Relaxed structures: Mg2Cd4Se2S3Te

Shear strain was applied to Mg2Cd4Se2S3Te between [100] and [010]. The strain is the decrease of the right angle between them, in hundredths of a radian. Indices refer to the conventional cell of the ordered crystal (Cm). Only the atoms relaxed in the strained cells.

Mg2Cd4Se2S3Te (Cm), +1.8% shear strain between [100] and [010], relaxed in HSE06 (VASP):
12
Lattice="0.0384 4.261 0 2.4647 0.0221 -6.9695 -8.5875 -2.2075 -6.965" pbc="T T T"
S -6.147 2.069 -11.353
Mg -7.242 -0.057 -10.609
Cd -3.675 2.107 -10.553
Te -7.402 -0.086 -7.853
Se -3.608 2.094 -7.881
S 0.024 -0.005 -7.821
Cd -1.133 2.135 -7.018
Cd -4.805 -0.028 -6.836
Mg 2.257 0.02 -6.841
Se -1.135 2.109 -4.36
S -4.882 -0.051 -4.288
Cd -2.445 -0.016 -3.419

Mg2Cd4Se2S3Te (Cm), +1.8% shear strain between [100] and [010], relaxed in PBEsol (VASP):
12
Lattice="0.0381 4.2341 0 2.4422 0.022 -6.9188 -8.517 -2.1936 -6.9171" pbc="T T T"
S -6.08 2.057 -11.264
Mg -7.171 -0.054 -10.536
Cd -3.637 2.095 -10.481
Te -7.334 -0.086 -7.794
S 0.001 -0.008 -7.775
Se -3.589 2.082 -7.828
Cd -1.133 2.119 -6.974
Cd -4.761 -0.025 -6.778
Mg 2.226 0.02 -6.789
S -4.839 -0.05 -4.253
Se -1.135 2.092 -4.335
Cd -2.427 -0.019 -3.398

Mg2Cd4Se2S3Te (Cm), +1.8% shear strain between [100] and [010], relaxed in r2SCAN (VASP):
12
Lattice="0.0384 4.2595 0 2.4603 0.0221 -6.962 -8.5754 -2.2067 -6.9586" pbc="T T T"
S -6.147 2.067 -11.341
Mg -7.232 -0.058 -10.599
Cd -3.675 2.107 -10.55
Se -3.603 2.092 -7.879
Te -7.389 -0.088 -7.843
S 0.026 -0.003 -7.81
Cd -1.132 2.137 -7.014
Cd -4.791 -0.029 -6.826
Mg 2.256 0.018 -6.832
Se -1.136 2.11 -4.356
S -4.876 -0.052 -4.28
Cd -2.443 -0.014 -3.412

Mg2Cd4Se2S3Te (Cm), +3.6% shear strain between [100] and [010], relaxed in HSE06 (VASP):
12
Lattice="0.0768 4.261 0 2.4647 0.0442 -6.9695 -8.6067 -2.2845 -6.965" pbc="T T T"
S -6.128 2.007 -11.353
Mg -7.242 -0.114 -10.609
Cd -3.656 2.084 -10.553
Te -7.402 -0.171 -7.853
Se -3.588 2.056 -7.881
S 0.024 -0.01 -7.821
Cd -1.114 2.139 -7.018
Cd -4.805 -0.057 -6.837
Mg 2.257 0.04 -6.841
Se -1.116 2.087 -4.36
S -4.882 -0.101 -4.288
Cd -2.446 -0.033 -3.419

Mg2Cd4Se2S3Te (Cm), +3.6% shear strain between [100] and [010], relaxed in PBEsol (VASP):
12
Lattice="0.0762 4.2341 0 2.4422 0.0439 -6.9188 -8.5361 -2.2701 -6.9171" pbc="T T T"
S -6.061 1.998 -11.264
Mg -7.172 -0.108 -10.535
Cd -3.617 2.076 -10.482
Te -7.334 -0.172 -7.794
S 0.001 -0.016 -7.774
Se -3.569 2.047 -7.829
Cd -1.113 2.121 -6.973
Cd -4.761 -0.052 -6.779
Mg 2.226 0.04 -6.788
S -4.839 -0.099 -4.254
Se -1.116 2.068 -4.334
Cd -2.428 -0.038 -3.397

Mg2Cd4Se2S3Te (Cm), +3.6% shear strain between [100] and [010], relaxed in r2SCAN (VASP):
12
Lattice="0.0767 4.2595 0 2.4603 0.0442 -6.962 -8.5945 -2.2837 -6.9586" pbc="T T T"
S -6.128 2.004 -11.341
Mg -7.233 -0.116 -10.598
Cd -3.657 2.084 -10.55
Se -3.582 2.053 -7.879
Te -7.388 -0.175 -7.843
S 0.026 -0.006 -7.81
Cd -1.113 2.144 -7.014
Cd -4.792 -0.058 -6.827
Mg 2.256 0.037 -6.832
Se -1.117 2.09 -4.356
S -4.876 -0.103 -4.281
Cd -2.444 -0.027 -3.412

Mg2Cd4Se2S3Te (Cm), +5.4% shear strain between [100] and [010], relaxed in HSE06 (VASP):
12
Lattice="0.1153 4.261 0 2.4647 0.0663 -6.9695 -8.6259 -2.3615 -6.965" pbc="T T T"
S -6.109 1.945 -11.353
Mg -7.243 -0.172 -10.609
Cd -3.637 2.062 -10.554
Te -7.4 -0.258 -7.852
Se -3.567 2.02 -7.882
S 0.024 -0.016 -7.82
Cd -1.094 2.142 -7.017
Cd -4.805 -0.085 -6.838
Mg 2.257 0.059 -6.841
Se -1.097 2.067 -4.359
S -4.882 -0.151 -4.29
Cd -2.447 -0.049 -3.418

Mg2Cd4Se2S3Te (Cm), +5.4% shear strain between [100] and [010], relaxed in PBEsol (VASP):
12
Lattice="0.1143 4.2341 0 2.4422 0.0659 -6.9188 -8.5551 -2.3466 -6.9171" pbc="T T T"
S -6.042 1.938 -11.264
Mg -7.173 -0.162 -10.535
Cd -3.599 2.055 -10.483
Te -7.332 -0.259 -7.794
S 0.001 -0.023 -7.772
Se -3.548 2.013 -7.83
Cd -1.095 2.124 -6.971
Cd -4.761 -0.076 -6.781
Mg 2.227 0.06 -6.788
S -4.84 -0.148 -4.256
Se -1.097 2.041 -4.333
Cd -2.429 -0.058 -3.395

Mg2Cd4Se2S3Te (Cm), +5.4% shear strain between [100] and [010], relaxed in r2SCAN (VASP):
12
Lattice="0.1151 4.2595 0 2.4603 0.0663 -6.962 -8.6137 -2.3606 -6.9586" pbc="T T T"
S -6.108 1.94 -11.341
Mg -7.234 -0.175 -10.597
Cd -3.637 2.061 -10.551
Se -3.562 2.016 -7.88
Te -7.388 -0.264 -7.843
S 0.026 -0.009 -7.809
Cd -1.094 2.151 -7.013
Cd -4.792 -0.086 -6.828
Mg 2.256 0.055 -6.831
Se -1.097 2.071 -4.356
S -4.876 -0.154 -4.282
Cd -2.445 -0.041 -3.411
